Relaxed structures: MgZr2In

In MgZr2In, one In atom in 8 was replaced by Zn, Ga or Sn. All runs used one cell of 32 atoms, in which the atoms and the lattice relaxed.

Zn substituting for In in MgZr2In (P4/mmm), 1 in 8, relaxed in r2SCAN:
{"group": "I4/mmm", "cell": {"a": 12.498, "c": 8.849}, "sites": [["In", "2b", 0, 0, 0.5], ["In", "4c", 0, 0.5, 0], ["In", "8h", 0.2485, 0.2485, 0.5], ["Mg", "8i", 0, 0.2493, 0], ["Mg", "8j", 0, 0.2481, 0.5], ["Zn", "2a", 0, 0, 0], ["Zr", "16k", 0.1255, 0.3745, 0.25], ["Zr", "16m", 0.1232, 0.1232, 0.2444]]}

Zn substituting for In in MgZr2In (P4/mmm), 1 in 8, relaxed in PBEsol:
{"group": "I4/mmm", "cell": {"a": 12.335, "c": 8.793}, "sites": [["In", "2b", 0, 0, 0.5], ["In", "4c", 0, 0.5, 0], ["In", "8h", 0.2484, 0.2484, 0.5], ["Mg", "8i", 0, 0.2491, 0], ["Mg", "8j", 0, 0.248, 0.5], ["Zn", "2a", 0, 0, 0], ["Zr", "16k", 0.1254, 0.3746, 0.25], ["Zr", "16m", 0.1232, 0.1232, 0.2441]]}

Zn substituting for In in MgZr2In (P4/mmm), 1 in 8, relaxed in HSE06:
{"group": "I4/mmm", "cell": {"a": 12.52, "c": 8.802}, "sites": [["In", "2b", 0, 0, 0.5], ["In", "4c", 0, 0.5, 0], ["In", "8h", 0.2488, 0.2488, 0.5], ["Mg", "8i", 0, 0.2492, 0], ["Mg", "8j", 0, 0.2485, 0.5], ["Zn", "2a", 0, 0, 0], ["Zr", "16k", 0.1255, 0.3745, 0.25], ["Zr", "16m", 0.1234, 0.1234, 0.2454]]}

Ga substituting for In in MgZr2In (P4/mmm), 1 in 8, relaxed in r2SCAN:
{"group": "I4/mmm", "cell": {"a": 12.484, "c": 8.87}, "sites": [["Ga", "2a", 0, 0, 0], ["In", "2b", 0, 0, 0.5], ["In", "4c", 0, 0.5, 0], ["In", "8h", 0.2477, 0.2477, 0.5], ["Mg", "8i", 0, 0.2516, 0], ["Mg", "8j", 0, 0.2471, 0.5], ["Zr", "16k", 0.1257, 0.3743, 0.25], ["Zr", "16m", 0.1229, 0.1229, 0.2415]]}

Ga substituting for In in MgZr2In (P4/mmm), 1 in 8, relaxed in PBEsol:
{"group": "I4/mmm", "cell": {"a": 12.322, "c": 8.813}, "sites": [["Ga", "2a", 0, 0, 0], ["In", "2b", 0, 0, 0.5], ["In", "4c", 0, 0.5, 0], ["In", "8h", 0.2473, 0.2473, 0.5], ["Mg", "8i", 0, 0.2518, 0], ["Mg", "8j", 0, 0.2466, 0.5], ["Zr", "16k", 0.1257, 0.3743, 0.25], ["Zr", "16m", 0.1229, 0.1229, 0.2403]]}

Ga substituting for In in MgZr2In (P4/mmm), 1 in 8, relaxed in HSE06:
{"group": "I4/mmm", "cell": {"a": 12.502, "c": 8.822}, "sites": [["Ga", "2a", 0, 0, 0], ["In", "2b", 0, 0, 0.5], ["In", "4c", 0, 0.5, 0], ["In", "8h", 0.248, 0.248, 0.5], ["Mg", "8i", 0, 0.2515, 0], ["Mg", "8j", 0, 0.2476, 0.5], ["Zr", "16k", 0.1258, 0.3742, 0.25], ["Zr", "16m", 0.1229, 0.1229, 0.2424]]}

Sn substituting for In in MgZr2In (P4/mmm), 1 in 8, relaxed in r2SCAN:
{"group": "I4/mmm", "cell": {"a": 12.488, "c": 8.96}, "sites": [["In", "2b", 0, 0, 0.5], ["In", "4c", 0, 0.5, 0], ["In", "8h", 0.2494, 0.2494, 0.5], ["Mg", "8i", 0, 0.2519, 0], ["Mg", "8j", 0, 0.2494, 0.5], ["Sn", "2a", 0, 0, 0], ["Zr", "16k", 0.1253, 0.3747, 0.25], ["Zr", "16m", 0.1248, 0.1248, 0.2483]]}

Sn substituting for In in MgZr2In (P4/mmm), 1 in 8, relaxed in PBEsol:
{"group": "I4/mmm", "cell": {"a": 12.331, "c": 8.89}, "sites": [["In", "2b", 0, 0, 0.5], ["In", "4c", 0, 0.5, 0], ["In", "8h", 0.2494, 0.2494, 0.5], ["Mg", "8i", 0, 0.2519, 0], ["Mg", "8j", 0, 0.2493, 0.5], ["Sn", "2a", 0, 0, 0], ["Zr", "16k", 0.1253, 0.3747, 0.25], ["Zr", "16m", 0.1248, 0.1248, 0.2482]]}

Sn substituting for In in MgZr2In (P4/mmm), 1 in 8, relaxed in HSE06:
{"group": "I4/mmm", "cell": {"a": 12.505, "c": 8.907}, "sites": [["In", "2b", 0, 0, 0.5], ["In", "4c", 0, 0.5, 0], ["In", "8h", 0.2494, 0.2494, 0.5], ["Mg", "8i", 0, 0.2519, 0], ["Mg", "8j", 0, 0.2494, 0.5], ["Sn", "2a", 0, 0, 0], ["Zr", "16k", 0.1254, 0.3746, 0.25], ["Zr", "16m", 0.1247, 0.1247, 0.2481]]}
